Relaxed structures: Ga2PSb

A uniaxial stress strained Ga2PSb along [1-100]. Positive strain is tensile. The atoms and the rest of the lattice relaxed, so that the only stress is the imposed one.

Ga2PSb (P3m1), -1% uniaxial strain along [1-100], relaxed in r2SCAN:
{"group": "Cm", "cell": {"a": 6.999, "b": 4.094, "c": 6.77, "beta": 90.03}, "sites": [["Ga", "2a", 0.1663, 0.5, 0.0241], ["Ga", "2a", 0.4999, 0.5, 0.4801], ["P", "2a", 0.1657, 0.5, 0.3738], ["Sb", "2a", 0.0014, 0, 0.8719]]}

Ga2PSb (P3m1), -1% uniaxial strain along [1-100], relaxed in PBEsol:
{"group": "Cm", "cell": {"a": 6.976, "b": 4.082, "c": 6.747, "beta": 90.03}, "sites": [["Ga", "2a", 0.1663, 0.5, 0.0248], ["Ga", "2a", 0.4999, 0.5, 0.479], ["P", "2a", 0.1655, 0.5, 0.3748], ["Sb", "2a", 0.0016, 0, 0.8711]]}

Ga2PSb (P3m1), -0.5% uniaxial strain along [1-100], relaxed in r2SCAN:
{"group": "Cm", "cell": {"a": 7.035, "b": 4.088, "c": 6.766, "beta": 90.01}, "sites": [["Ga", "2a", 0.1665, 0.5, 0.0238], ["Ga", "2a", 0.4999, 0.5, 0.4799], ["P", "2a", 0.1662, 0.5, 0.3739], ["Sb", "2a", 0.0007, 0, 0.8721]]}

Ga2PSb (P3m1), -0.5% uniaxial strain along [1-100], relaxed in PBEsol:
{"group": "Cm", "cell": {"a": 7.011, "b": 4.075, "c": 6.742, "beta": 90.01}, "sites": [["Ga", "2a", 0.1665, 0.5, 0.0246], ["Ga", "2a", 0.4999, 0.5, 0.479], ["P", "2a", 0.1661, 0.5, 0.3749], ["Sb", "2a", 0.0009, 0, 0.8714]]}

Ga2PSb (P3m1), +0.5% uniaxial strain along [1-100], relaxed in r2SCAN:
{"group": "Cm", "cell": {"a": 7.105, "b": 4.076, "c": 6.758, "beta": 90.0}, "sites": [["Ga", "2a", 0.3333, 0, 0.0234], ["Ga", "2a", 0.4998, 0.5, 0.4798], ["P", "2a", 0.3328, 0, 0.3741], ["Sb", "2a", 0.0008, 0, 0.8725]]}

Ga2PSb (P3m1), +0.5% uniaxial strain along [1-100], relaxed in PBEsol:
{"group": "Cm", "cell": {"a": 7.081, "b": 4.061, "c": 6.734, "beta": 90.01}, "sites": [["Ga", "2a", 0.3332, 0, 0.0241], ["Ga", "2a", 0.4999, 0.5, 0.4787], ["P", "2a", 0.3327, 0, 0.3751], ["Sb", "2a", 0.0008, 0, 0.8718]]}

Ga2PSb (P3m1), +1% uniaxial strain along [1-100], relaxed in r2SCAN:
{"group": "Cm", "cell": {"a": 7.141, "b": 4.07, "c": 6.754, "beta": 90.02}, "sites": [["Ga", "2a", 0.3331, 0, 0.0232], ["Ga", "2a", 0.4998, 0.5, 0.4797], ["P", "2a", 0.3323, 0, 0.3742], ["Sb", "2a", 0.0015, 0, 0.8728]]}

Ga2PSb (P3m1), +1% uniaxial strain along [1-100], relaxed in PBEsol:
{"group": "Cm", "cell": {"a": 7.117, "b": 4.055, "c": 6.729, "beta": 90.03}, "sites": [["Ga", "2a", 0.333, 0, 0.0239], ["Ga", "2a", 0.4999, 0.5, 0.4786], ["P", "2a", 0.3323, 0, 0.3752], ["Sb", "2a", 0.0015, 0, 0.872]]}

Ga2PSb (P3m1), +1% uniaxial strain along [1-100], other dimensions held, relaxed in r2SCAN:
{"group": "Cm", "cell": {"a": 7.141, "b": 4.082, "c": 6.762, "beta": 90.0}, "sites": [["Ga", "2a", 0.3333, 0, 0.9769], ["Ga", "2a", 0.4996, 0.5, 0.5203], ["P", "2a", 0.3324, 0, 0.6259], ["Sb", "2a", 0.0013, 0, 0.1271]]}

Ga2PSb (P3m1), +1% uniaxial strain along [1-100], other dimensions held, relaxed in PBEsol:
{"group": "Cm", "cell": {"a": 7.117, "b": 4.068, "c": 6.738, "beta": 90.0}, "sites": [["Ga", "2a", 0.3332, 0, 0.9762], ["Ga", "2a", 0.4997, 0.5, 0.5213], ["P", "2a", 0.3324, 0, 0.6249], ["Sb", "2a", 0.0013, 0, 0.1278]]}
